Crystal record: CaCu2O4 (Pmna)

The starting structure is a calculated one from the Alexandria database (agm005286202).

Method
Structure relaxed by r2SCAN in our DFT code. Also run on that structure: the hybrid HSE06 (VASP).

Computing times, on virtual CPUs of a shared AMD EPYC server
Method | k-points | One run
r2SCAN (our DFT code) | 5×7×3 | 39 s on 1 CPU
r2SCAN+D4 (VASP) | 5×7×3 | not given
DD-r2SCANH (our DFT code) | 3×4×2 | 83 s on 1 CPU
HSE06 (VASP) | 3×4×2 | not given
One run is the wall time to compute the 14-atom cell from scratch, at fixed geometry with those k-points, plus any analysis of its bands, orbitals and charges, which differs between methods. One run of DD-r2SCANH (our DFT code) leaves out the run for its permittivity.

For the thermal conductivity, force constants were fitted to randomly displaced supercells, with k-meshes of their own, for the phonons' Boltzmann equation with three-phonon, four-phonon and isotope scattering. The crystal is perfect, ordered and at its 0 K volume, and conduction and scattering by electrons are left out. With r2SCAN or PBEsol, half of about 90 measured crystals came within a fifth and nine in ten within a factor of 2, not counting the softest and most anharmonic, for which no value is given. A learned potential lacks long-range dipole forces, and is typically 10 to 25% from DFT.

Structure
The crystal is orthorhombic (Pmna). Its primitive cell in fractional coordinates:
a, b, c = 5.254, 3.937, 8.231 Å; α, β, γ = 90°, 90°, 90°
O 0.7682 0.5 0.5
O 0.2318 0.5 0.5
O 0.7318 0.5 0
O 0.2682 0.5 0
O 0.75 0.0996 0.75
O 0.25 0.9004 0.25
O 0.75 0.9004 0.25
O 0.25 0.0996 0.75
Ca 0.5 0 0.5
Ca 0 0 0
Cu 0.5 0.3241 0.8596
Cu 0.5 0.6759 0.1404
Cu 0 0.6759 0.3596
Cu 0 0.3241 0.6404

Properties
Property | Method and value
Band gap (eV) | r2SCAN gives 1.16, HSE06 gives 2.43
Formation energy (eV/atom) | r2SCAN gives −1.455
Volume per atom (Å³) | r2SCAN gives 12.16
Mean lattice thermal conductivity at 300 K (W/(m K)) | r2SCAN gives 9.18

In r2SCAN the gap is nearly direct; the valence edge is mainly O p and Cu d; the conduction edge is mainly O p and Cu d. TASK in the program GPAW has no result, as it didn't converge within the allowed steps.

Stability
At 0 K, r2SCAN finds no imaginary vibration at the zone centre.